Crystal record: CrRh4 (I4/mmm)

The starting structure is a calculated one from the Alexandria database (agm003298369).

Our DFT code relaxed the cell in r2SCAN, with our DFT code's soft PAW datasets, plane waves to 500 eV, Gaussian smearing of 0.1 eV. A copy was also relaxed with the hybrid HSE06 (our DFT code), PBEsol (our DFT code) and the machine-learned potential MACE-MPA-0.

Computing times, on virtual CPUs of a shared AMD EPYC server
Method | k-points | One run
r2SCAN (our DFT code) | 14×14×14 | 94 s on 1 CPU
r2SCAN (VASP) | 14×14×14 | not given
PBEsol (our DFT code) | 14×14×14 | 56 s on 1 CPU
MS-B86bl (VASP) | 14×14×14 | not given
LAK (VASP) | 14×14×14 | not given
HSE06 (our DFT code) | 11×11×11 | 36 s on 12 CPUs
MACE-MPA-0 | n/a | under 1 s on 1 CPU
One run is the wall time to compute the 5-atom cell from scratch, at fixed geometry with those k-points, plus any analysis of its bands, orbitals and charges, which differs between methods.

The properties listed below are for a state with no moment on Cr. HSE06 tends to make a metal's bands too wide and its moments too large, so a GGA is often nearer to measurement. The density of states is a broadened average over interpolated bands, and can be 20% or more from the value at the Fermi level itself.

The crystal is tetragonal (I4/mmm). Its primitive cell in POSCAR format:
CrRh4
1.0
0 -2.6634 0
-2.6634 0 0
1.3317 -1.3317 -9.362
Cr Rh
1 4
Direct
0 0 0
0.2004 0.7996 0.5992
0.7996 0.2004 0.4008
0.4072 0.5928 0.1856
0.5928 0.4072 0.8144

Formation energy (eV/atom): r2SCAN gives 0.013, HSE06 gives 0.176, PBEsol gives −0.046, MACE-MPA-0 gives −0.022
Volume per atom (Å³): r2SCAN gives 13.28, HSE06 gives 13.06, PBEsol gives 13.08, MACE-MPA-0 gives 13.83
Bulk modulus (GPa): PBEsol gives 290, MACE-MPA-0 gives 250
Density of states at E_F (states/eV per atom): r2SCAN gives 1.14, HSE06 gives 0.70, PBEsol gives 1.18
Shear modulus (GPa): PBEsol gives 164, MACE-MPA-0 gives 132
Debye temperature from elasticity (K): PBEsol gives 524, MACE-MPA-0 gives 476
Highest phonon at Γ (cm⁻¹): r2SCAN gives 275, HSE06 gives 280, PBEsol gives 277, MACE-MPA-0 gives 241

It has no band gap in r2SCAN, and the states at the Fermi level are mainly Rh d and Cr d. It has none in HSE06 either.

At 0 K, r2SCAN finds no imaginary vibration at the zone centre.